Computed properties of CaMnAu2 (Fm-3m)

CaMnAu2 was derived from MgMnAu2 (Fm-3m) by replacing Mg by Ca.

Method
We optimised the atoms and lattice with plane-wave PBEsol in VASP, keeping the symmetry. We then ran r2SCAN+SOC (VASP) on the result. For comparison we relaxed it with the machine-learned potential SevenNet-l3i5 and r2SCAN (VASP).

Computing times, on virtual CPUs of a shared Intel Xeon server
Method | k-points | One run
PBEsol (VASP) | 9×9×9 | not given
r2SCAN (VASP) | 9×9×9 | not given
r2SCAN+SOC (VASP) | 9×9×9 | not given
TM (VASP) | 9×9×9 | not given
SevenNet-l3i5 | n/a | under 1 s on 1 CPU
PBEsol+DMFT (w2dynamics) | 16×16×16 | 5.2 min on 8 CPUs
One run is the wall time to compute the 4-atom cell from scratch, at fixed geometry with those k-points, plus any analysis of its bands, orbitals and charges, which differs between methods. DMFT's k-points and times are for primitive cells, which can have fewer atoms, and one run covers its bands and all the iterations of its loop.

A machine-learned potential finds that this structure, once disturbed, distorts and gains at least 52 meV per atom. PBEsol: This metal's shear constants change too much with the k-mesh or smearing to give. The formation energy's elemental references include antiferromagnetic fcc Mn. The Fermi velocity is from interpolated bands, which at times puts it 10 to 20% too low. The density of states is a broadened average over interpolated bands, and can be 20% or more from the value at the Fermi level itself. Bulk CaMnAu2 was computed with parallel spins. At its relaxed geometry under PBEsol, the lower of two antiparallel starts ends within 15 meV per magnetic atom, so the true order is left open.

Structure
The crystal is cubic (Fm-3m). Its primitive cell in POSCAR format:
CaMnAu2
1.0
0 3.3659 3.3659
3.3659 0 3.3659
3.3659 3.3659 0
Ca Mn Au
1 1 2
Direct
0 0 0
0.5 0.5 0.5
0.25 0.25 0.25
0.75 0.75 0.75

Properties
Property | PBEsol | r2SCAN+SOC | SevenNet-l3i5 | r2SCAN
Formation energy (eV/atom) | −0.241 | n/a | −0.362 | −0.496
Spin moment per atom (μB) | 1.08 | 1.14 | n/a | 1.14
Volume per atom (Å³) | 19.07 | n/a | 20.54 | 20.02
Bulk modulus (GPa) | 84 | n/a | n/a | 76
Density of states at E_F (states/eV per atom) | 0.57 | 0.44 | n/a | 0.50
Highest phonon at Γ (cm⁻¹) | 233 | n/a | 192 | 228
Mean Fermi velocity (10⁵ m/s) | 6.6 | n/a | n/a | 7.7

It has no band gap in PBEsol. Dynamical mean-field theory (PBEsol+DMFT in w2dynamics; U = 6 eV and J = 0.76 eV on Mn d) describes the paramagnet at 600 K. Such results depend on U and J. The paramagnet is a metal whose carriers scatter strongly off the large moments of Mn, so no mass enhancement is given. It has unscreened d moments of up to 3.8 μB.

Stability
At 0 K, PBEsol finds no imaginary vibration at the zone centre, though SevenNet-l3i5 finds almost no stiffness against one strain.